EuZnTe2 (R-3m)

The starting structure is that of EuTe (Fm-3m), with half of the Eu replaced by Zn in one ordered arrangement.

The geometry is from PBE (VASP, 500 eV cutoff) under symmetry constraints. Values from the machine-learned potential MACE-MPA-0 follow a separate relaxation.

Computing times, on virtual CPUs of a shared server
Method | k-points | One run
PBE (VASP) | 9×9×9 | 3.1 min on 6 CPUs
MACE-MPA-0 | n/a | under 1 s on 1 CPU
One run is the wall time to compute the 4-atom cell from scratch, at fixed geometry with those k-points, plus any analysis of its bands, orbitals and charges, which differs between methods.

A machine-learned potential finds that this structure, once disturbed, distorts and gains at least 123 meV per atom. The density of states is a broadened average over interpolated bands, and can be 20% or more from the value at the Fermi level itself. The orbitals' densities at the program's own Fermi level add up to more than the PBE density of states. Two such values in three are over 10% too low, and some by half. PBE: Without U the 4f levels lie too near the Fermi level. The Fermi velocity is from interpolated bands, which at times puts it 10 to 20% too low. Bulk EuZnTe2 was computed with parallel spins. At its relaxed geometry under PBE, one antiparallel start ends about 15 meV per magnetic atom higher, and no other order was tried.

{"space_group": "R-3m (No. 166, hexagonal axes)", "abc_angstrom": [4.359, 4.359, 21.733], "angles": [90, 90, 120], "sites": [["Zn", "3a", 0, 0, 0], ["Te", "6c", 0, 0, 0.261], ["Eu", "3b", 0, 0, 0.5]]}

At 0 K, MACE-MPA-0 finds it unstable against strain.

Property | PBE | MACE-MPA-0
Formation energy (eV/atom) | −0.827 | −0.857
Spin moment per atom (μB) | 1.73 | n/a
Volume per atom (Å³) | 29.80 | 29.80
Density of states at E_F (states/eV per atom) | 0.85 | n/a
Mean Fermi velocity (10⁵ m/s) | 1.3 | n/a

It has no band gap in PBE, and the states at the Fermi level are mainly Eu f.